Relaxed structures: Cd4ZnS5

In Cd4ZnS5, one S atom in 15 (next to 4 Cd) was replaced by As or Br. All runs used one cell of 30 atoms, in which the atoms and the lattice relaxed.

Cd4ZnS5 (I-4), relaxed in r2SCAN (VASP):
{"group": "I-4", "cell": {"a": 9.13, "c": 5.791}, "sites": [["Cd", "8g", 0.1017, 0.7952, 0.2498], ["S", "2a", 0, 0, 0], ["S", "8g", 0.0922, 0.3107, 0.5182], ["Zn", "2d", 0, 0.5, 0.75]]}

Cd4ZnS5 (I-4), relaxed in optPBE-vdW (VASP):
{"group": "I-4", "cell": {"a": 9.244, "c": 5.86}, "sites": [["Cd", "8g", 0.1016, 0.7955, 0.7502], ["S", "2a", 0, 0, 0], ["S", "8g", 0.0925, 0.3104, 0.4824], ["Zn", "2c", 0, 0.5, 0.25]]}

As substituting for S (next to 4 Cd) in Cd4ZnS5 (I-4), 1 in 15, spin-polarized, relaxed in r2SCAN (VASP):
{"group": "I-4", "cell": {"a": 9.217, "c": 17.188}, "sites": [["As", "2a", 0, 0, 0], ["Cd", "8g", 0.1015, 0.7966, 0.2487], ["Cd", "8g", 0.1061, 0.7974, 0.5852], ["Cd", "8g", 0.1079, 0.7843, 0.9202], ["S", "4e", 0, 0, 0.3322], ["S", "8g", 0.0812, 0.3075, 0.4923], ["S", "8g", 0.09, 0.3107, 0.8276], ["S", "8g", 0.0943, 0.3099, 0.1611], ["Zn", "2d", 0, 0.5, 0.75], ["Zn", "4f", 0, 0.5, 0.0852]]}

As substituting for S (next to 4 Cd) in Cd4ZnS5 (I-4), 1 in 15, spin-polarized, relaxed in PBEsol (VASP):
{"group": "I-4", "cell": {"a": 9.119, "c": 17.136}, "sites": [["As", "2a", 0, 0, 0], ["Cd", "8g", 0.1004, 0.7967, 0.2489], ["Cd", "8g", 0.1048, 0.7885, 0.9181], ["Cd", "8g", 0.106, 0.7974, 0.5843], ["S", "4e", 0, 0, 0.3328], ["S", "8g", 0.0845, 0.3087, 0.4937], ["S", "8g", 0.092, 0.3109, 0.8271], ["S", "8g", 0.0946, 0.3109, 0.1614], ["Zn", "2d", 0, 0.5, 0.75], ["Zn", "4f", 0, 0.5, 0.0845]]}

As substituting for S (next to 4 Cd) in Cd4ZnS5 (I-4), 1 in 15, spin-polarized, relaxed in optPBE-vdW (VASP):
{"group": "I-4", "cell": {"a": 9.321, "c": 17.462}, "sites": [["As", "2a", 0, 0, 0], ["Cd", "8g", 0.1009, 0.7969, 0.2487], ["Cd", "8g", 0.1058, 0.7978, 0.5848], ["Cd", "8g", 0.1059, 0.7862, 0.9193], ["S", "4e", 0, 0, 0.3324], ["S", "8g", 0.0829, 0.308, 0.4931], ["S", "8g", 0.0916, 0.3109, 0.8274], ["S", "8g", 0.0946, 0.3102, 0.1615], ["Zn", "2d", 0, 0.5, 0.75], ["Zn", "4f", 0, 0.5, 0.0851]]}

Br substituting for S (next to 4 Cd) in Cd4ZnS5 (I-4), 1 in 15, relaxed in r2SCAN (VASP):
{"group": "I-4", "cell": {"a": 9.212, "c": 17.528}, "sites": [["Br", "2a", 0, 0, 0], ["Cd", "8g", 0.0988, 0.7959, 0.2505], ["Cd", "8g", 0.1025, 0.7972, 0.5832], ["Cd", "8g", 0.1134, 0.7725, 0.9068], ["S", "4e", 0, 0, 0.3336], ["S", "8g", 0.0901, 0.3103, 0.4936], ["S", "8g", 0.0913, 0.313, 0.1608], ["S", "8g", 0.0964, 0.312, 0.8259], ["Zn", "2d", 0, 0.5, 0.75], ["Zn", "4f", 0, 0.5, 0.0823]]}

Br substituting for S (next to 4 Cd) in Cd4ZnS5 (I-4), 1 in 15, relaxed in PBEsol (VASP):
{"group": "I-4", "cell": {"a": 9.139, "c": 17.378}, "sites": [["Br", "2a", 0, 0, 0], ["Cd", "8g", 0.0989, 0.7962, 0.2505], ["Cd", "8g", 0.102, 0.7971, 0.5832], ["Cd", "8g", 0.113, 0.7733, 0.9072], ["S", "4e", 0, 0, 0.3336], ["S", "8g", 0.0904, 0.3098, 0.4936], ["S", "8g", 0.0915, 0.3126, 0.1611], ["S", "8g", 0.0967, 0.3116, 0.8261], ["Zn", "2d", 0, 0.5, 0.75], ["Zn", "4f", 0, 0.5, 0.0826]]}

Br substituting for S (next to 4 Cd) in Cd4ZnS5 (I-4), 1 in 15, relaxed in optPBE-vdW (VASP):
{"group": "I-4", "cell": {"a": 9.33, "c": 17.747}, "sites": [["Br", "2a", 0, 0, 0], ["Cd", "8g", 0.0982, 0.7965, 0.2504], ["Cd", "8g", 0.1026, 0.7972, 0.5831], ["Cd", "8g", 0.1134, 0.7725, 0.9067], ["S", "4e", 0, 0, 0.3337], ["S", "8g", 0.0903, 0.3099, 0.4938], ["S", "8g", 0.092, 0.3129, 0.1611], ["S", "8g", 0.0966, 0.3115, 0.8261], ["Zn", "2d", 0, 0.5, 0.75], ["Zn", "4f", 0, 0.5, 0.0824]]}
